Relaxed structures: Y2NiF8

Films of Y2NiF8 with (110) faces were cut to different thicknesses. Each has the bulk's composition, and bare surfaces. Indices refer to the conventional cell of the ordered crystal (C2/m). The in-plane lattice was held at the bulk's, and all atoms relaxed.

The (110) surface of Y2NiF8 (C2/m), 5.5 Å film, spin-polarized, relaxed in HSE06:
11
Lattice="4.5944 0.0173 0 -1.5323 5.6839 0 0 0 17.6283" pbc="T T F"
F 0.559 1.279 6.074
F 0.803 4.724 6.958
Y 3.374 0.875 7.088
F 3.109 5.45 8.27
F 3.77 2.561 8.42
Ni 0.017 4.389 8.814
F 2.39 0.551 9.208
F 1.518 3.345 9.359
Y 2.786 2.236 10.54
F -0.77 4.055 10.67
F 1.007 1.816 11.554

The (110) surface of Y2NiF8 (C2/m), 5.5 Å film, spin-polarized, relaxed in PBEsol:
11
Lattice="4.5278 0 0 -1.5315 5.6576 0 0 0 17.6283" pbc="T T F"
F 1.182 1.361 6.396
F 0.807 4.602 6.974
Y 3.22 0.859 7.112
F 3.03 5.33 8.156
F 3.736 2.513 8.454
Ni 0 4.364 8.814
F 2.324 0.558 9.175
F 1.498 3.398 9.473
Y 2.84 2.212 10.516
F -0.807 4.126 10.654
F 0.35 1.71 11.232

The (110) surface of Y2NiF8 (C2/m), 5.5 Å film, spin-polarized, relaxed in r2SCAN:
11
Lattice="4.5371 0 0 -1.5347 5.6838 0 0 0 17.6283" pbc="T T F"
F 0.779 1.293 6.29
F 0.778 4.685 6.949
Y 3.321 0.867 7.095
F 3.005 5.372 8.27
F 3.751 2.526 8.457
Ni 0 4.384 8.814
F 2.32 0.559 9.171
F 1.532 3.397 9.358
Y 2.751 2.218 10.533
F -0.778 4.084 10.679
F 0.756 1.792 11.338

The (110) surface of Y2NiF8 (C2/m), 5.5 Å film, spin-polarized, relaxed in r2SCAN+rVV10:
11
Lattice="4.5068 -0.0025 0 -1.5276 5.668 0 0 0 17.6283" pbc="T T F"
F 0.861 1.306 6.358
F 0.773 4.657 6.947
Y 3.283 0.87 7.097
F 2.971 5.343 8.26
F 3.736 2.512 8.466
Ni -0.002 4.372 8.814
F 2.294 0.561 9.162
F 1.531 3.397 9.368
Y 2.746 2.203 10.531
F -0.778 4.086 10.681
F 0.662 1.769 11.27

The (110) surface of Y2NiF8 (C2/m), 16.5 Å film, spin-polarized, relaxed in HSE06:
33
Lattice="4.5944 0.0173 0 -1.5323 5.6839 0 0 0 28.6439" pbc="T T F"
F 0.65 1.341 6.161
F 0.841 4.731 6.896
Y 3.401 0.903 7.085
F 3.091 5.357 8.195
F 3.794 2.564 8.474
Ni 0.065 4.389 8.739
F 2.336 0.585 9.101
F 1.518 3.401 9.501
Y 2.798 2.158 10.599
F -0.741 4.2 10.649
F 0.381 1.457 11.134
F 2.751 0.369 11.999
F 2.351 3.291 12.456
Y -1.174 5.356 12.524
F 0.068 4.034 13.573
F 0.776 1.232 14.066
Ni 1.566 3.094 14.322
F 2.356 4.957 14.577
F 3.063 2.154 15.071
Y 4.305 0.832 16.12
F 0.781 2.897 16.188
F 1.913 0.135 16.645
F 2.751 4.731 17.51
F 3.872 1.989 17.995
Y 0.334 4.03 18.045
F 1.614 2.788 19.143
F 0.795 5.603 19.543
Ni 3.067 1.8 19.905
F -0.663 3.625 20.17
F 0.041 0.831 20.449
Y -0.27 5.285 21.559
F 2.29 1.457 21.748
F 2.481 4.848 22.483

The (110) surface of Y2NiF8 (C2/m), 16.5 Å film, spin-polarized, relaxed in PBEsol:
33
Lattice="4.5278 0 0 -1.5315 5.6576 0 0 0 28.6439" pbc="T T F"
F 0.725 1.298 6.295
F 0.782 4.655 6.925
Y 3.325 0.865 7.126
F 2.985 5.273 8.241
F 3.733 2.51 8.513
Ni 0.031 4.349 8.768
F 2.267 0.559 9.123
F 1.485 3.378 9.513
Y 2.732 2.126 10.619
F -0.734 4.168 10.672
F 0.381 1.45 11.141
F 2.691 0.341 12.02
F 2.276 3.266 12.459
Y -1.174 5.326 12.533
F 0.031 3.991 13.592
F 0.78 1.216 14.073
Ni 1.532 3.071 14.322
F 2.283 4.926 14.571
F 3.032 2.151 15.052
Y 4.237 0.816 16.111
F 0.787 2.876 16.185
F 1.903 0.143 16.624
F 2.682 4.692 17.503
F 3.797 1.974 17.972
Y 0.331 4.016 18.025
F 1.578 2.764 19.131
F 0.796 5.583 19.521
Ni 3.032 1.793 19.876
F -0.67 3.631 20.131
F 0.078 0.869 20.403
Y -0.262 5.277 21.518
F 2.281 1.487 21.719
F 2.338 4.844 22.349

The (110) surface of Y2NiF8 (C2/m), 16.5 Å film, spin-polarized, relaxed in r2SCAN:
33
Lattice="4.5371 0 0 -1.5347 5.6838 0 0 0 28.6439" pbc="T T F"
F 0.824 1.338 6.349
F 0.792 4.693 6.897
Y 3.325 0.896 7.101
F 2.98 5.309 8.217
F 3.738 2.54 8.493
Ni 0.027 4.384 8.744
F 2.268 0.575 9.1
F 1.487 3.415 9.499
Y 2.731 2.146 10.606
F -0.738 4.202 10.654
F 0.382 1.47 11.127
F 2.693 0.344 12.014
F 2.278 3.283 12.454
Y -1.175 5.355 12.526
F 0.025 4.004 13.593
F 0.785 1.223 14.069
Ni 1.535 3.085 14.322
F 2.284 4.948 14.575
F 3.045 2.166 15.051
Y 4.244 0.815 16.118
F 0.791 2.887 16.19
F 1.91 0.143 16.63
F 2.687 4.7 17.517
F 3.808 1.968 17.99
Y 0.338 4.024 18.038
F 1.582 2.755 19.145
F 0.801 5.595 19.544
Ni 3.042 1.786 19.9
F -0.669 3.63 20.151
F 0.089 0.861 20.426
Y -0.255 5.274 21.543
F 2.277 1.477 21.747
F 2.245 4.833 22.294

The (110) surface of Y2NiF8 (C2/m), 16.5 Å film, spin-polarized, relaxed in r2SCAN+rVV10:
33
Lattice="4.5068 -0.0025 0 -1.5276 5.668 0 0 0 28.6439" pbc="T T F"
F 0.87 1.353 6.41
F 0.778 4.678 6.908
Y 3.283 0.909 7.118
F 2.942 5.303 8.236
F 3.717 2.537 8.511
Ni 0.019 4.381 8.757
F 2.239 0.584 9.112
F 1.481 3.421 9.509
Y 2.711 2.144 10.617
F -0.728 4.199 10.665
F 0.383 1.477 11.134
F 2.67 0.341 12.024
F 2.246 3.279 12.454
Y -1.172 5.344 12.53
F 0.007 3.983 13.601
F 0.794 1.213 14.072
Ni 1.523 3.075 14.322
F 2.252 4.937 14.572
F 3.039 2.168 15.043
Y 4.217 0.806 16.114
F 0.799 2.871 16.19
F 1.903 0.142 16.62
F 2.662 4.673 17.51
F 3.774 1.951 17.978
Y 0.334 4.006 18.027
F 1.564 2.729 19.135
F 0.807 5.566 19.532
Ni 3.026 1.77 19.887
F -0.671 3.613 20.133
F 0.103 0.848 20.408
Y -0.238 5.241 21.526
F 2.268 1.472 21.736
F 2.175 4.798 22.234
